Crystal record: Nb6C5As (P-31m)

This crystal was modelled from NbN (P63/mmc) by replacing 83.3% of the N by C in an ordered pattern, then replacing N by As.

The geometry is from r2SCAN (VASP, 520 eV cutoff) under symmetry constraints. Values from PBEsol (GPAW) and the machine-learned potential SevenNet-0 follow a separate relaxation.

Computing times, on virtual CPUs of a shared Intel Xeon server
Method | k-points | One run
r2SCAN (VASP) | 7×7×6 | not given
r2SCAN (GPAW) | 7×7×6 | 5.6 min on 8 CPUs
PBEsol (GPAW) | 7×7×6 | 3.8 min on 8 CPUs
MS2 (VASP) | 7×7×6 | not given
SevenNet-0 | n/a | under 1 s on 1 CPU
One run is the wall time to compute the 12-atom cell from scratch, at fixed geometry with those k-points, plus any analysis of its bands, orbitals and charges, which differs between methods.

The formation energy's elemental references include diamond-cubic C. The density of states is a broadened average over interpolated bands, and can be 20% or more from the value at the Fermi level itself.

data_Nb6C5As
_symmetry_space_group_name_H-M 'P-31m'
_symmetry_Int_Tables_number 162
_cell_length_a 5.565
_cell_length_b 5.565
_cell_length_c 5.509
_cell_angle_alpha 90
_cell_angle_beta 90
_cell_angle_gamma 120
loop_
_atom_site_label
_atom_site_fract_x
_atom_site_fract_y
_atom_site_fract_z
C1 0 0 0.5
C2 0.3333 0.6667 0.5
As1 0 0 0
C3 0.3333 0.6667 0
Nb1 0 0.3617 0.2658

Property | r2SCAN | PBEsol | SevenNet-0
Formation energy (eV/atom) | −0.404 | −0.369 | −0.327
Volume per atom (Å³) | 12.31 | 12.01 | 12.65
Density of states within 0.4 eV of E_F (states/eV per atom) | 0.47 | 0.47 | n/a

It has no band gap in r2SCAN, and the states at the Fermi level are mainly Nb d.

At 0 K, SevenNet-0 finds it unstable against strain.